Sc3O (P63/mcm)

The starting structure is a calculated one from the Alexandria database (agm005543402).

Method
r2SCAN: meta-GGA DFT (our DFT code), gave the structure
PBEsol: plane-wave DFT (our DFT code), relaxed for itself

Computing times, on virtual CPUs of a shared Intel Xeon server
Method | k-points | One run
r2SCAN (our DFT code) | 8×8×7 | 2.2 min on 1 CPU
PBEsol (our DFT code) | 8×8×7 | 69 s on 1 CPU
MS-B86bl (VASP) | 8×8×7 | not given
HSE06 (our DFT code) | 7×7×6 | 2.8 min on 6 CPUs
HSE12 (our DFT code) | 7×7×6 | 2.8 min on 6 CPUs
One run is the wall time to compute the 8-atom cell from scratch, at fixed geometry with those k-points, plus any analysis of its bands, orbitals and charges, which differs between methods.

The resistivity is only the part that phonons cause in a perfect, ordered crystal, by the Boltzmann equation with harmonic phonons and no thermal expansion. In tests, half of 74 compounds measured 1.1 to 2 times r2SCAN's value, or 1.2 to 2.1 times PBEsol's, in part from their defects. A quarter measured more, carbides often several times as much, and a few about a third less than was computed. Oxides are less sure: in IrO₂, both functionals give only about a quarter of a clean crystal's value. The mean over directions is the inverse of the mean conductivity, and is near a polycrystal's value.

Structure
{"space_group": "P63/mcm (No. 193)", "abc_angstrom": [5.641, 5.641, 5.319], "angles": [90, 90, 120], "sites": [["O", "2b", 0, 0, 0], ["Sc", "6g", 0, 0.3161, 0.25]]}

Properties
Method | Formation energy (eV/atom) | Volume per atom (Å³) | Resistivity from phonons at 300 K (mean over directions), in μΩ cm | Bulk modulus (GPa)
r2SCAN | −1.605 | 18.32 | 45.2 | n/a
PBEsol | −1.533 | 17.70 | 41.0 | 86

It has no band gap in r2SCAN, and the states at the Fermi level are mainly Sc d. It has none in HSE06 or HSE12 either.

Stability
At 0 K, r2SCAN finds no imaginary vibration in a supercell of 64 atoms, though the machine-learned potential SevenNet-0 finds it unstable, with imaginary vibration at the zone centre (down to 237i cm⁻¹).